Relaxed structures: PtVCSn

In PtVCSn at 12 GPa, every Pt atom was replaced by Ti, Nb or Pb. Each began in the structure of PtVCSn, and the atoms and the lattice relaxed at 12 GPa within its symmetry.

TiVCSn (P3m1), at 12 GPa, spin-polarized, relaxed in PBE:
{"group": "P3m1", "cell": {"a": 3.09, "c": 15.216}, "sites": [["C", "1a", 0, 0, 0.2384], ["C", "1c", "2/3", "1/3", 0.0283], ["Sn", "1c", "2/3", "1/3", 0.1681], ["Sn", "1c", "2/3", "1/3", 0.6694], ["Ti", "1b", "1/3", "2/3", 0.8193], ["Ti", "1c", "2/3", "1/3", 0.4892], ["V", "1a", 0, 0, 0.3606], ["V", "1b", "1/3", "2/3", 0.9787]]}

NbVCSn (P3m1), at 12 GPa, spin-polarized, relaxed in PBE:
{"group": "P3m1", "cell": {"a": 3.114, "c": 15.258}, "sites": [["C", "1a", 0, 0, 0.2367], ["C", "1c", "2/3", "1/3", 0.0299], ["Nb", "1b", "1/3", "2/3", 0.82], ["Nb", "1c", "2/3", "1/3", 0.4849], ["Sn", "1c", "2/3", "1/3", 0.1698], ["Sn", "1c", "2/3", "1/3", 0.6679], ["V", "1a", 0, 0, 0.3617], ["V", "1b", "1/3", "2/3", 0.9811]]}

PbVCSn (P3m1), at 12 GPa, relaxed in PBE:
{"group": "P3m1", "cell": {"a": 3.22, "c": 16.192}, "sites": [["C", "1a", 0, 0, 0.2294], ["C", "1c", "2/3", "1/3", 0.032], ["Pb", "1b", "1/3", "2/3", 0.8326], ["Pb", "1c", "2/3", "1/3", 0.48], ["Sn", "1c", "2/3", "1/3", 0.1688], ["Sn", "1c", "2/3", "1/3", 0.6636], ["V", "1a", 0, 0, 0.342], ["V", "1b", "1/3", "2/3", 0.0036]]}
